Relaxed structures: TaMo6

Films of TaMo6 with (0001) faces were cut to different thicknesses. Each has the bulk's composition, and bare surfaces. Indices refer to the conventional cell of the ordered crystal (R-3m). On the cubic axes of the simpler crystal in which Mo and Ta aren't told apart, (0001) is of the type {111}. The in-plane lattice was held at the bulk's, and all atoms relaxed.

The (0001) surface of TaMo6 (R-3m), 6.4 Å film, relaxed in r2SCAN (VASP):
7
Lattice="4.4877 0 0 -2.2439 3.8865 0 0 0 18.4996" pbc="T T F"
Mo 2.244 1.295 6.686
Mo 0 2.591 7.515
Mo 0 0 8.24
Ta 2.244 1.295 9.25
Mo 0 2.591 10.259
Mo 0 0 10.984
Mo 2.244 1.295 11.814

The (0001) surface of TaMo6 (R-3m), 6.4 Å film, relaxed in PBEsol (GPAW):
7
Lattice="4.4519 0 0 -2.226 3.8555 0 0 0 18.4996" pbc="T T F"
Mo 2.226 1.285 6.7
Mo 0 2.57 7.525
Mo 0 0 8.235
Ta 2.226 1.285 9.25
Mo 0 2.57 10.264
Mo 0 0 10.975
Mo 2.226 1.285 11.8

The (0001) surface of TaMo6 (R-3m), 12.7 Å film, relaxed in r2SCAN (VASP):
14
Lattice="4.4877 0 0 -2.2439 3.8865 0 0 0 24.8616" pbc="T T F"
Mo 2.244 1.295 6.699
Mo 0 2.591 7.477
Mo 0 0 8.203
Ta 2.244 1.295 9.227
Mo 0 2.591 10.149
Mo 0 0 11.051
Mo 2.244 1.295 11.986
Mo 0 2.591 12.876
Mo 0 0 13.811
Mo 2.244 1.295 14.713
Ta 0 2.591 15.635
Mo 0 0 16.658
Mo 2.244 1.295 17.384
Mo 0 2.591 18.163

The (0001) surface of TaMo6 (R-3m), 12.7 Å film, relaxed in PBEsol (GPAW):
14
Lattice="4.4519 0 0 -2.226 3.8555 0 0 0 24.8616" pbc="T T F"
Mo 2.226 1.285 6.735
Mo 0 2.57 7.503
Mo 0 0 8.224
Ta 2.226 1.285 9.259
Mo 0 2.57 10.166
Mo 0 0 11.066
Mo 2.226 1.285 11.985
Mo 0 2.57 12.876
Mo 0 0 13.796
Mo 2.226 1.285 14.696
Ta 0 2.57 15.602
Mo 0 0 16.638
Mo 2.226 1.285 17.359
Mo 0 2.57 18.126

The (0001) surface of TaMo6 (R-3m), 19.1 Å film, relaxed in r2SCAN (VASP):
21
Lattice="4.4877 0 0 -2.2439 3.8865 0 0 0 31.2237" pbc="T T F"
Mo 2.244 1.295 6.677
Mo 0 2.591 7.46
Mo 0 0 8.18
Ta 2.244 1.295 9.203
Mo 0 2.591 10.14
Mo 0 0 11.027
Mo 2.244 1.295 11.976
Mo 0 2.591 12.845
Mo 0 0 13.785
Mo 2.244 1.295 14.679
Ta 0 2.591 15.612
Mo 0 0 16.545
Mo 2.244 1.295 17.439
Mo 0 2.591 18.379
Mo 0 0 19.248
Mo 2.244 1.295 20.197
Mo 0 2.591 21.084
Ta 0 0 22.021
Mo 2.244 1.295 23.044
Mo 0 2.591 23.764
Mo 0 0 24.547

The (0001) surface of TaMo6 (R-3m), 19.1 Å film, relaxed in PBEsol (GPAW):
21
Lattice="4.4519 0 0 -2.226 3.8555 0 0 0 31.2237" pbc="T T F"
Mo 2.226 1.285 6.739
Mo 0 2.57 7.515
Mo 0 0 8.23
Ta 2.226 1.285 9.259
Mo 0 2.57 10.182
Mo 0 0 11.064
Mo 2.226 1.285 12.003
Mo 0 2.57 12.868
Mo 0 0 13.795
Mo 2.226 1.285 14.685
Ta 0 2.57 15.612
Mo 0 0 16.539
Mo 2.226 1.285 17.429
Mo 0 2.57 18.356
Mo 0 0 19.221
Mo 2.226 1.285 20.16
Mo 0 2.57 21.042
Ta 0 0 21.965
Mo 2.226 1.285 22.993
Mo 0 2.57 23.709
Mo 0 0 24.485
